Trigonal ErGd2Zn9 from first principles

The starting structure is that of ErFe3 (R-3m), with the Er on one of its sites replaced by Gd, and Fe replaced by Zn.

VASP relaxed the atoms and the lattice in PBE+U, with PBE PAW potentials (Zn, Gd, Er_3), a 520 eV cutoff, Gaussian smearing of 0.1 eV, U = 6 eV on Gd f and 6×6×6 k-points along the computed cell's own vectors. The spins are collinear and spin–orbit coupling is left out, so no moment has an orbital part. An atom's moment is the part within a sphere round it, so the atoms' moments needn't add up to the cell's. In a test, a search of spin orders like the one below ended with antiparallel spins for three in four known antiferromagnets, and with parallel ones for seven in eight ferromagnets.

Computing times, on virtual CPUs of a shared server
Method | k-points | Work | Runs | Total CPU time
PBE+U (VASP) | 6×6×6 | 1 cell of 12 atoms, relaxed | 5 | 19 h
A total includes any relaxation, mostly from another method's geometry, and further runs for band edges, spin states, other properties or references, whose cells and meshes can differ.

The 4f electrons of Er are frozen in the core, as in Er³⁺, so no computed moment includes theirs. By Hund's rules the free ion has 9 μB, from spin and orbit together, and a crystal's field can lower that. The PBE+U formation energy is against the pure elements, each relaxed by the same method, and has no fitted corrections. In a test on known compounds, such values lay typically 0.05 eV per atom from measured enthalpies, and over 0.18 in one case of ten. It doesn't show whether the crystal is stable against other compounds.

The crystal is trigonal (R-3m). Its 12-atom cell in JSON:
{"lattice_angstrom": [[-5.4541, 0.0, 0.0], [2.7271, -4.7234, 0.0], [2.7271, 1.5745, 8.6278]], "species": ["Zn", "Zn", "Zn", "Zn", "Zn", "Zn", "Zn", "Zn", "Zn", "Gd", "Gd", "Er"], "fractional": [[0.3393, 0.9238, 0.7549], [0.8311, 0.4156, 0.7549], [0.6607, 0.5844, 0.2451], [0.6607, 0.0762, 0.2451], [0.3393, 0.4156, 0.7549], [0.1689, 0.5844, 0.2451], [0.6699, 0.3349, 0.0048], [0.3301, 0.6651, 0.9952], [0.0, 0.5, 0.5], [0.2818, 0.1409, 0.4228], [0.7182, 0.8591, 0.5772], [0.0, 0.0, 0.0]]}

Spin moments in μB, without the 4f electrons of Er, in the same order of atoms:
PBE+U: 0.01 0.01 0.01 0.01 0.01 0.01 0.00 0.00 0.00 7.04 7.04 0.05

Net spin moment of the 12-atom cell, without the 4f electrons of Er: PBE+U gives 15.34 μB
Formation energy: PBE+U gives −0.300 eV/atom
Volume: PBE+U gives 18.52 Å³ per atom

In PBE+U the state given has parallel spins, and no gap or one of under 0.1 eV. Its spins started with sizes of 7 μB on Gd. The crystal was first relaxed from a start with parallel spins, and two other patterns of signs were then tried at that geometry. The first state is the one given. The nearest other had antiparallel spins that cancel, and lay 4 meV per atom of Gd above it. So small a difference leaves the true order open. The relaxation kept the symmetry of the atoms and their starting spins. Any distortions of under 0.02 Å were then averaged out.